Relaxed structures: Hf3MoFe8

One point defect at a time was put into Hf3MoFe8: Fe vacancy (site 2 of 4); Hf vacancy (next to 12 Fe, 1 Hf and 3 Mo). The perfect cell has 36 atoms. Its lattice was held, and the atoms relaxed.

Hf3MoFe8 (Cm), spin-polarized, relaxed in PBEsol:
{"group": "Cm", "cell": {"a": 8.329, "b": 4.809, "c": 8.342, "beta": 109.44}, "sites": [["Fe", "2a", 0.0646, 0.5, 0.1939], ["Fe", "2a", 0.0665, 0, 0.699], ["Fe", "2a", 0.3152, 0, 0.9457], ["Fe", "2a", 0.3154, 0.5, 0.4462], ["Fe", "4b", 0.3147, 0.25, 0.1939], ["Fe", "4b", 0.3162, 0.2497, 0.699], ["Hf", "2a", 0.0002, 0, 0.0005], ["Hf", "2a", 0.0063, 0.5, 0.5189], ["Hf", "2a", 0.1275, 0, 0.3826], ["Mo", "2a", 0.1301, 0.5, 0.8902]]}

Hf3MoFe8 (started in Cm), spin-polarized, relaxed in r2SCAN (doubtful):
{"group": "R3m", "cell": {"a": 4.929, "c": 24.149}, "sites": [["Fe", "3a", 0, 0, 0.3153], ["Fe", "3a", 0, 0, 0.8159], ["Fe", "9b", 0.167, 0.334, 0.3985], ["Fe", "9b", 0.1673, 0.3345, 0.8993], ["Hf", "3a", 0, 0, 0.0001], ["Hf", "3a", 0, 0, 0.1277], ["Hf", "3a", 0, 0, 0.5067], ["Mo", "3a", 0, 0, 0.6288]]}

A neutral Fe vacancy (site 2 of 4) in Hf3MoFe8 (Cm), 36-atom cell, spin-polarized, relaxed in PBEsol:
35
Lattice="0 -8.3289 0 -7.2131 4.1645 0 2.4044 -1.3882 -7.8668" pbc="T T T"
Fe -2.414 -4.171 -7.439
Fe -4.808 0.012 -7.439
Fe 0.005 -0.003 -7.439
Mo -4.807 -2.764 -6.991
Mo -0.01 -2.783 -6.991
Mo -2.395 1.383 -6.977
Fe 0.001 -6.949 -5.502
Fe -3.638 -4.879 -5.492
Fe -1.211 -4.86 -5.504
Fe 1.215 -4.848 -5.504
Fe -2.407 -2.793 -5.504
Fe -3.609 -0.686 -5.504
Fe -1.195 -0.691 -5.502
Fe 1.227 -0.708 -5.494
Fe -4.807 1.425 -5.492
Hf -4.809 -2.763 -4.088
Hf -0.011 -2.783 -4.088
Hf -2.393 1.381 -4.081
Fe 0.002 -5.551 -3.515
Fe -2.405 -1.39 -3.515
Hf -2.412 -4.168 -3.007
Hf -4.81 0.009 -3.007
Hf 0.009 -0.005 -3.003
Fe -1.208 -6.25 -1.531
Fe -4.808 -4.195 -1.522
Fe 0.001 -4.153 -1.528
Fe -6.007 -2.089 -1.531
Fe -3.616 -2.089 -1.528
Fe -1.195 -2.082 -1.531
Fe -2.405 0.007 -1.531
Fe -5.984 2.097 -1.522
Fe -3.629 2.095 -1.521
Hf -2.397 -4.161 -0.012
Hf -4.808 -0.008 -0.012
Hf -0.008 0.005 -0.005

A neutral Fe vacancy (site 2 of 4) in Hf3MoFe8 (Cm), 36-atom cell, spin-polarized, relaxed in r2SCAN (doubtful):
35
Lattice="0 -8.5378 0 -7.394 4.2689 0 2.4647 -1.423 -8.0496" pbc="T T T"
Hf -4.93 2.846 -8.021
Fe -2.463 -4.263 -7.614
Fe -4.933 -0.004 -7.614
Fe 0.002 -0.001 -7.614
Mo -2.456 1.418 -7.162
Mo -4.931 -2.837 -7.128
Mo -0.008 -2.849 -7.128
Fe 0.009 -7.123 -5.619
Fe -3.704 -4.986 -5.571
Fe -1.244 -4.986 -5.619
Fe 1.234 -4.969 -5.618
Fe -2.473 -2.853 -5.618
Fe -3.698 -0.698 -5.619
Fe -1.22 -0.715 -5.619
Fe 1.244 -0.718 -5.566
Fe -4.928 1.432 -5.571
Hf -0.031 -2.862 -4.183
Hf -4.931 -2.812 -4.183
Hf -2.43 1.403 -4.194
Fe 0 -5.691 -3.608
Fe -2.465 -1.423 -3.608
Hf -2.451 -4.264 -3.089
Hf -4.927 -0.014 -3.089
Hf -0.017 0.01 -3.076
Fe -1.231 -6.401 -1.578
Fe -4.931 -4.285 -1.601
Fe 0.003 -4.271 -1.58
Fe -6.167 -2.139 -1.579
Fe -3.693 -2.136 -1.58
Fe -1.231 -2.128 -1.579
Fe -2.466 -0.002 -1.578
Fe -6.148 2.144 -1.601
Fe -3.714 2.144 -1.605
Hf -2.465 -4.269 -0.01
Hf -4.93 0.001 -0.01

A neutral Hf vacancy (next to 12 Fe, 1 Hf and 3 Mo) in Hf3MoFe8 (Cm), 36-atom cell, spin-polarized, relaxed in PBEsol:
35
Lattice="0 -8.3289 0 -7.2131 4.1645 0 2.4044 -1.3882 -7.8668" pbc="T T T"
Hf 0.001 -5.55 -7.854
Hf -2.406 -1.391 -7.854
Fe -2.426 -4.183 -7.457
Fe -4.803 0.028 -7.457
Fe 0.011 -0.006 -7.443
Mo -4.814 -3.036 -7.057
Mo 0.222 -2.642 -7.057
Mo -2.62 1.513 -7.057
Fe -0.018 -6.949 -5.483
Fe -3.613 -4.868 -5.544
Fe 1.214 -4.87 -5.505
Fe -1.193 -4.834 -5.504
Fe -2.389 -2.781 -5.505
Fe -3.623 -0.715 -5.504
Fe -1.204 -0.675 -5.483
Fe 1.208 -0.697 -5.523
Fe -4.803 1.399 -5.544
Hf -4.843 -2.802 -4.094
Hf 0.005 -2.734 -4.094
Hf -2.375 1.371 -4.094
Fe -0.001 -5.545 -3.499
Fe -2.412 -1.391 -3.499
Fe -4.8 2.771 -3.527
Hf -2.401 -4.162 -3.024
Hf -4.809 -0.004 -3.024
Hf -0.003 0.002 -2.771
Fe -1.204 -6.226 -1.5
Fe -4.791 -4.178 -1.512
Fe 0 -4.142 -1.534
Fe -6.011 -2.063 -1.506
Fe -3.626 -2.094 -1.534
Fe -1.219 -2.092 -1.506
Fe -2.423 -0.008 -1.5
Fe -5.99 2.074 -1.512
Fe -3.589 2.072 -1.538

A neutral Hf vacancy (next to 12 Fe, 1 Hf and 3 Mo) in Hf3MoFe8 (Cm), 36-atom cell, spin-polarized, relaxed in r2SCAN (doubtful):
35
Lattice="0 -8.5378 0 -7.394 4.2689 0 2.4647 -1.423 -8.0496" pbc="T T T"
Fe -2.491 -4.286 -7.624
Fe -4.928 0.031 -7.624
Fe 0.026 -0.015 -7.613
Mo -4.933 -2.982 -7.186
Mo 0.116 -2.775 -7.186
Mo -2.581 1.49 -7.191
Fe -3.702 -4.985 -5.662
Fe -4.928 1.43 -5.662
Fe -0.014 -7.124 -5.609
Fe -1.229 -4.965 -5.627
Fe 1.244 -4.989 -5.626
Fe -2.452 -2.852 -5.626
Fe -3.709 -0.722 -5.627
Fe -1.232 -0.695 -5.609
Fe 1.235 -0.713 -5.646
Hf -4.946 -2.862 -4.17
Hf 0.005 -2.824 -4.17
Hf -2.454 1.417 -4.174
Fe 0 -5.69 -3.589
Fe -2.466 -1.424 -3.589
Fe -4.927 2.844 -3.619
Hf -2.463 -4.269 -3.089
Hf -4.928 -0.001 -3.089
Hf -0.002 0.001 -2.902
Fe -1.232 -6.391 -1.551
Fe -4.921 -4.277 -1.559
Fe 0.001 -4.252 -1.573
Fe -6.164 -2.124 -1.553
Fe -3.711 -2.144 -1.573
Fe -1.243 -2.138 -1.553
Fe -2.475 -0.006 -1.551
Fe -6.151 2.131 -1.559
Fe -3.683 2.126 -1.575
Hf -2.463 -4.268 -0.007
Hf -4.929 -0.002 -0.007
